Triclinic C2INO from first principles

This crystal was derived from C2BrNO (P-1) by replacing Br by I.

Structure relaxed by HSE06+D3 in the program VASP. Relaxed separately: r2SCAN+D3(BJ) (our DFT code) and r2SCAN+D3(BJ)-ATM (our DFT code).

Computing times, on virtual CPUs of a shared AMD EPYC server
Method | k-points | One run
HSE06+D3 (VASP) | 3×2×2 | not given
r2SCAN+D3(BJ) (our DFT code) | 7×4×4 | 93 s on 1 CPU
r2SCAN+D3(BJ)-ATM (our DFT code) | 7×4×4 | 41 s on 1 CPU
TASK (VASP) | 7×4×4 | not given
DD-RSH-CAM (VASP) | 4×2×2 | not given
HSE06+BSE (VASP) | 7×4×4 | not given
One run is the wall time to compute the 10-atom cell from scratch, at fixed geometry with those k-points, plus any analysis of its bands, orbitals and charges, which differs between methods. One run of DD-RSH-CAM (VASP) leaves out the run for its permittivity. Semilocal runs correct the energies, forces and stresses of HSE06+D3 (VASP) for a coarse k-mesh, and a single run's time leaves them out. The time of a method with +BSE in its name includes its semilocal bands and screening, but not the run whose gap it borrows.

Spin-orbit coupling is left out of the properties listed below, though the crystal holds I. The formation energy's elemental references include diamond-cubic C and the I2 molecule. HSE06+D3 (VASP): In tests on layered crystals, this functional mostly had a layer's own lattice within 1%, but put the layers 2 to 3% too far apart. The HSE06+D3 k-mesh is coarse, which can put its gap about 0.1 eV off.

The crystal is triclinic (P-1). Its primitive cell in extended XYZ format, in Å:
10
Lattice="4.3748 -0.0786 -0.0484 0.3189 7.1795 0.0962 1.2756 2.9012 7.3371" pbc="T T T"
C 1.029 1.947 1.241
C 4.941 8.055 6.143
C 1.785 3.092 1.72
C 4.184 6.91 5.665
N 2.399 3.98 2.127
N 3.57 6.022 5.258
O 1.455 8.045 6.984
O 4.514 1.957 0.401
I 1.991 7.318 2.2
I 3.978 2.685 5.184

At 0 K, HSE06+D3 finds no imaginary vibration at the zone centre. In r2SCAN+D3(BJ) it is unstable against its elements.

Method | Band gap (eV) | Formation energy (eV/atom) | Volume per atom (Å³) | Mean static permittivity
HSE06+D3 | 3.53 | n/a | 22.98 | n/a
r2SCAN+D3(BJ) | 2.30 | 0.044 | 21.20 | n/a
r2SCAN+D3(BJ)-ATM | 2.37 | 0.042 | 21.45 | 3.4

In HSE06+D3 the gap is direct; the valence edge is mainly I p; the conduction edge is mainly C p, O p and N p. The hybrid DD-RSH-CAM in the program VASP disagrees on the band gap, giving 5.66 eV. Local-orbital LDA in the program CP2K disagrees on the volume per atom, giving 18.80 Å³. Local-orbital LDA in the program SIESTA has no result, as its relaxation didn't settle in 14 steps. The machine-learned potential SevenNet-0+D3(BJ) has no result, as it relaxes the crystal to another structure. Excitons were added by the Bethe-Salpeter equation (HSE06+BSE, in VASP), on r2SCAN bands moved rigidly to the gap of HSE06+D3. In tests, such excitons' binding energies lay 10 to 90% above those of published calculations. The ions are held still. In a polar crystal their screening weakens the real binding, at times severalfold if it is well under 1 eV. HSE06's gap is often 1 to 3 eV too narrow in a wide-gap crystal, and about 1 eV in a thin film, which puts the excitons too low by as much, and an index up to 15% too high. In HSE06+BSE, the lowest direct exciton's binding energy is 2.72 eV and the lowest bright exciton's energy is 1.89 eV. The binding energy counts from the smallest direct gap, and that exciton is dark or weak.